Relaxed structures: CaZnGeSb2

In CaZnGeSb2, every Ca atom was replaced by Mg or Ba. Each began in the structure of CaZnGeSb2, and the atoms and the lattice relaxed within its symmetry.

CaZnGeSb2 (P-6m2), unstable to distortion according to a learned potential, relaxed in r2SCAN (VASP):
{"group": "P-6m2", "cell": {"a": 4.332, "c": 17.867}, "sites": [["Ca", "2g", 0, 0, 0.2728], ["Ge", "2i", "2/3", "1/3", 0.081], ["Sb", "2h", "1/3", "2/3", 0.1521], ["Sb", "2i", "2/3", "1/3", 0.3829], ["Zn", "2h", "1/3", "2/3", 0.4203]]}

CaZnGeSb2 (P-6m2), unstable to distortion according to a learned potential, relaxed in PBEsol (VASP):
{"group": "P-6m2", "cell": {"a": 4.297, "c": 17.526}, "sites": [["Ca", "2g", 0, 0, 0.2739], ["Ge", "2i", "2/3", "1/3", 0.0798], ["Sb", "2h", "1/3", "2/3", 0.1523], ["Sb", "2i", "2/3", "1/3", 0.383], ["Zn", "2h", "1/3", "2/3", 0.4237]]}

CaZnGeSb2 (P-6m2), unstable to distortion according to a learned potential, relaxed in LDA (SIESTA):
{"group": "P-6m2", "cell": {"a": 4.29, "c": 17.208}, "sites": [["Ca", "2g", 0, 0, 0.2752], ["Ge", "2i", "2/3", "1/3", 0.0807], ["Sb", "2h", "1/3", "2/3", 0.1552], ["Sb", "2i", "2/3", "1/3", 0.3814], ["Zn", "2h", "1/3", "2/3", 0.4241]]}

MgZnGeSb2 (P-6m2), unstable to distortion according to a learned potential, relaxed in PBEsol (VASP):
{"group": "P-6m2", "cell": {"a": 4.21, "c": 16.795}, "sites": [["Ge", "2i", "2/3", "1/3", 0.0751], ["Mg", "2g", 0, 0, 0.2734], ["Sb", "2h", "1/3", "2/3", 0.1503], ["Sb", "2i", "2/3", "1/3", 0.3678], ["Zn", "2h", "1/3", "2/3", 0.4266]]}

MgZnGeSb2 (P-6m2), unstable to distortion according to a learned potential, relaxed in LDA (SIESTA):
{"group": "P-6m2", "cell": {"a": 4.224, "c": 16.568}, "sites": [["Ge", "2i", "2/3", "1/3", 0.0763], ["Mg", "2g", 0, 0, 0.2753], ["Sb", "2h", "1/3", "2/3", 0.1524], ["Sb", "2i", "2/3", "1/3", 0.3672], ["Zn", "2h", "1/3", "2/3", 0.4258]]}

BaZnGeSb2 (P-6m2), unstable to distortion according to a learned potential, relaxed in PBEsol (VASP):
{"group": "P-6m2", "cell": {"a": 4.444, "c": 19.06}, "sites": [["Ba", "2g", 0, 0, 0.2598], ["Ge", "2i", "2/3", "1/3", 0.0754], ["Sb", "2h", "1/3", "2/3", 0.1387], ["Sb", "2i", "2/3", "1/3", 0.385], ["Zn", "2h", "1/3", "2/3", 0.4009]]}

BaZnGeSb2 (P-6m2), unstable to distortion according to a learned potential, relaxed in LDA (SIESTA):
{"group": "P-6m2", "cell": {"a": 4.412, "c": 18.206}, "sites": [["Ba", "2g", 0, 0, 0.2719], ["Ge", "2i", "2/3", "1/3", 0.0766], ["Sb", "2h", "1/3", "2/3", 0.1431], ["Sb", "2i", "2/3", "1/3", 0.3935], ["Zn", "2h", "1/3", "2/3", 0.4262]]}
